Relaxed structures: WRh2

Films of WRh2 were cut with (001) or (101) faces. Each has the bulk's composition, and bare surfaces. Indices refer to the conventional cell of the ordered crystal (I41/amd). On the cubic axes of the simpler crystal in which Rh and W aren't told apart, (001) is of the type {100} and (101) is of the type {610}. The in-plane lattice was held at the bulk's, and all atoms relaxed.

The (101) surface of WRh2 (I41/amd), 7.6 Å film, relaxed in r2SCAN:
24
Lattice="3.8624 0 0 -1.9312 11.6608 0 0 0 20.2621" pbc="T T F"
W 1.931 3.908 6.852
Rh 0 5.484 6.863
W 1.931 7.496 7.216
Rh 0 9.252 7.385
Rh 1.931 11.251 7.712
Rh 1.931 1.607 8.083
Rh 0 3.424 8.555
Rh 1.931 5.333 8.787
Rh 0 7.222 9.052
W 1.931 9.119 9.122
Rh 0 10.987 9.545
W 0 1.125 9.705
W 1.931 3.27 10.558
Rh 0 5.069 10.717
W 1.931 6.937 11.14
Rh 0 8.834 11.21
Rh 1.931 10.723 11.476
Rh 1.931 0.971 11.707
Rh 0 2.788 12.179
Rh 1.931 4.805 12.55
Rh 0 6.804 12.877
W 1.931 8.559 13.047
W 0 0.487 13.41
Rh 0 10.572 13.399

The (101) surface of WRh2 (I41/amd), 7.6 Å film, relaxed in PBEsol:
24
Lattice="3.8435 0 0 -1.9218 11.6199 0 0 0 20.2621" pbc="T T F"
W 1.922 3.879 6.84
Rh 0 5.532 6.861
W 1.922 7.49 7.236
Rh 0 9.267 7.436
Rh 1.922 11.252 7.769
Rh 1.922 1.607 8.126
Rh 0 3.428 8.46
Rh 1.922 5.336 8.765
Rh 0 7.207 9.048
W 1.922 9.118 9.164
Rh 0 10.967 9.577
W 0 1.172 9.79
W 1.922 3.208 10.472
Rh 0 5.033 10.685
W 1.922 6.881 11.098
Rh 0 8.792 11.214
Rh 1.922 10.664 11.497
Rh 1.922 0.951 11.802
Rh 0 2.773 12.136
Rh 1.922 4.748 12.493
Rh 0 6.733 12.826
W 1.922 8.51 13.026
W 0 0.5 13.422
Rh 0 10.467 13.401
